TaSn2S3Te3 (Cm)

This crystal was derived from TaSn2S3Se3 (Cm; itself made from SnSe2 by substitution) by replacing Se by Te.

VASP relaxed the cell in r2SCAN+D3(BJ), with PBE PAW potentials (S, Sn_d, Te, Ta_pv), a 450 eV cutoff, Gaussian smearing of 0.1 eV. That geometry also served for the hybrid HSE06+D3(BJ) (VASP) and MVS (VASP). A copy was also relaxed with rev-vdW-DF2 (VASP).

Computing times, on virtual CPUs of a shared Intel Xeon server
Method | k-points | One run
r2SCAN+D3(BJ) (VASP) | 9×9×4 | not given
r2SCAN+D3(BJ) (GPAW) | 9×9×4 | 18 min on 8 CPUs
rev-vdW-DF2 (VASP) | 9×9×4 | not given
MVS (VASP) | 9×9×4 | not given
HSE06+D3(BJ) (VASP) | 8×8×4 | not given
One run is the wall time to compute the 9-atom cell from scratch, at fixed geometry with those k-points, plus any analysis of its bands, orbitals and charges, which differs between methods. HSE06+D3(BJ) (VASP) takes its exact exchange from every second k-point along each axis.

The formation energy's elemental references include the S8 molecule. HSE06+D3(BJ) tends to make a metal's bands too wide and its moments too large, so a GGA is often nearer to measurement. MVS is the meta-GGA “made very simple”, a forerunner of SCAN. The density of states is a broadened average over interpolated bands, and can be 20% or more from the value at the Fermi level itself.

The crystal is monoclinic, Cm (No. 8), with a = 14.377 Å, b = 3.693 Å, c = 9.841 Å, β = 107.1°. Its sites are S 2a (0.8160, 0, 0.839), 2a (0.4748, 0, 0.170), 2a (0.8469, 0, 0.514); Te 2a (0.2148, 0, 0.142), 2a (0.1259, 0, 0.541), 2a (0.5299, 0, 0.789); Sn 2a (0.0020, 0, 0.005), 2a (0.6622, 0, 0.329); Ta 2a (0.3274, 0, 0.671).

Formation energy (eV/atom): r2SCAN+D3(BJ) gives −0.450, rev-vdW-DF2 gives −0.406
Volume per atom (Å³): r2SCAN+D3(BJ) gives 27.75, rev-vdW-DF2 gives 27.22
Density of states within 0.4 eV of E_F (states/eV per atom): r2SCAN+D3(BJ) gives 0.38, HSE06+D3(BJ) gives 0.27, rev-vdW-DF2 gives 0.47, MVS gives 0.33

It has no band gap in r2SCAN+D3(BJ), and the states at the Fermi level are mainly Ta d and Te p. It has none in HSE06+D3(BJ) either.